Relaxed structures: ZrAlMoN3

The amount of S in ZrAlMoN3 was varied, by putting it in place of one N atom (next to 4 Al, 1 Mo and 1 Zr) in cells of 30 and 12 atoms. In each cell the atoms and the lattice relaxed.

ZrAlMoN3 (I4mm), relaxed in rev-vdW-DF2 (CP2K):
{"group": "I4mm", "cell": {"a": 3.077, "c": 13.176}, "sites": [["Al", "2a", 0, 0, 0.0008], ["Mo", "2a", 0, 0, 0.6709], ["N", "2a", 0, 0, 0.1483], ["N", "2a", 0, 0, 0.5045], ["N", "2a", 0, 0, 0.8493], ["Zr", "2a", 0, 0, 0.3261]]}

S substituting for N (next to 4 Al, 1 Mo and 1 Zr) in ZrAlMoN3 (I4mm), 6.67% S, relaxed in r2SCAN (VASP):
{"group": "I4", "cell": {"a": 6.915, "c": 13.341}, "sites": [["Al", "2a", 0, 0, 0.3994], ["Al", "8c", 0.1318, 0.6734, 0.9022], ["Mo", "2a", 0, 0, 0.0808], ["Mo", "8c", 0.1084, 0.7079, 0.5726], ["N", "2a", 0, 0, 0.2506], ["N", "2a", 0, 0, 0.5438], ["N", "8c", 0.0953, 0.6928, 0.048], ["N", "8c", 0.0975, 0.7126, 0.4036], ["N", "8c", 0.1003, 0.6976, 0.7501], ["S", "2a", 0, 0, 0.905], ["Zr", "2a", 0, 0, 0.7161], ["Zr", "8c", 0.1029, 0.7, 0.2245]]}

S substituting for N (next to 4 Al, 1 Mo and 1 Zr) in ZrAlMoN3 (I4mm), 6.67% S, relaxed in PBEsol (Quantum ESPRESSO):
{"group": "I4", "cell": {"a": 6.871, "c": 13.249}, "sites": [["Al", "2a", 0, 0, 0.3997], ["Al", "8c", 0.1236, 0.6732, 0.9016], ["Mo", "2a", 0, 0, 0.0815], ["Mo", "8c", 0.108, 0.7052, 0.5722], ["N", "2a", 0, 0, 0.2505], ["N", "2a", 0, 0, 0.5456], ["N", "8c", 0.096, 0.6945, 0.0497], ["N", "8c", 0.0997, 0.7074, 0.4044], ["N", "8c", 0.0999, 0.6984, 0.7478], ["S", "2a", 0, 0, 0.9054], ["Zr", "2a", 0, 0, 0.716], ["Zr", "8c", 0.1026, 0.6999, 0.2247]]}

S substituting for N (next to 4 Al, 1 Mo and 1 Zr) in ZrAlMoN3 (I4mm), 6.67% S, relaxed in rev-vdW-DF2 (CP2K):
{"group": "I4", "cell": {"a": 6.941, "c": 13.394}, "sites": [["Al", "2a", 0, 0, 0.3994], ["Al", "8c", 0.1272, 0.6733, 0.9019], ["Mo", "2a", 0, 0, 0.0812], ["Mo", "8c", 0.1082, 0.7071, 0.5725], ["N", "2a", 0, 0, 0.2508], ["N", "2a", 0, 0, 0.544], ["N", "8c", 0.0952, 0.6934, 0.0482], ["N", "8c", 0.0983, 0.71, 0.4041], ["N", "8c", 0.1001, 0.6981, 0.7494], ["S", "2a", 0, 0, 0.9051], ["Zr", "2a", 0, 0, 0.7162], ["Zr", "8c", 0.1027, 0.6998, 0.2247]]}

S substituting for N (next to 4 Al, 1 Mo and 1 Zr) in ZrAlMoN3 (I4mm), 16.7% S, relaxed in r2SCAN (VASP):
12
Lattice="3.1457 3.1457 0 3.1441 -3.1441 0 1.5728 1.5728 -6.7578" pbc="T T T"
Al 1.573 1.573 -6.754
Al 4.718 1.574 -6.754
N 1.573 1.573 -4.774
N 4.718 1.574 -4.745
Zr 3.145 0.001 -4.434
Zr 3.146 3.146 -4.242
Mo 1.573 1.573 -2.48
Mo 4.718 1.574 -2.306
N 3.145 0.001 -1.96
N 3.146 3.146 -1.957
S 1.573 1.573 -0.097
N 4.718 1.574 -0.043

S substituting for N (next to 4 Al, 1 Mo and 1 Zr) in ZrAlMoN3 (I4mm), 16.7% S, relaxed in PBEsol (Quantum ESPRESSO):
12
Lattice="3.1337 3.1337 0 3.1324 -3.1324 0 1.5668 1.5668 -6.6851" pbc="T T T"
Al 1.567 1.567 -6.675
Al 4.7 1.567 -6.682
N 1.567 1.567 -4.693
N 4.7 1.567 -4.657
Zr 3.133 0.001 -4.365
Zr 3.134 3.134 -4.204
Mo 1.567 1.567 -2.455
Mo 4.7 1.567 -2.268
N 3.133 0.001 -1.986
N 3.134 3.134 -1.965
S 1.567 1.567 -0.105
N 4.7 1.567 -0.055

S substituting for N (next to 4 Al, 1 Mo and 1 Zr) in ZrAlMoN3 (I4mm), 16.7% S, relaxed in rev-vdW-DF2 (CP2K):
12
Lattice="3.1632 3.1632 0 3.1606 -3.1606 0 1.5816 1.5816 -6.765" pbc="T T T"
Al 1.582 1.582 -6.758
Al 4.744 1.583 -6.762
N 1.582 1.582 -4.769
N 4.744 1.583 -4.738
Zr 3.162 0.001 -4.428
Zr 3.163 3.163 -4.251
Mo 1.582 1.582 -2.486
Mo 4.744 1.583 -2.299
N 3.162 0.001 -1.982
N 3.163 3.163 -1.969
S 1.582 1.582 -0.097
N 4.744 1.583 -0.052
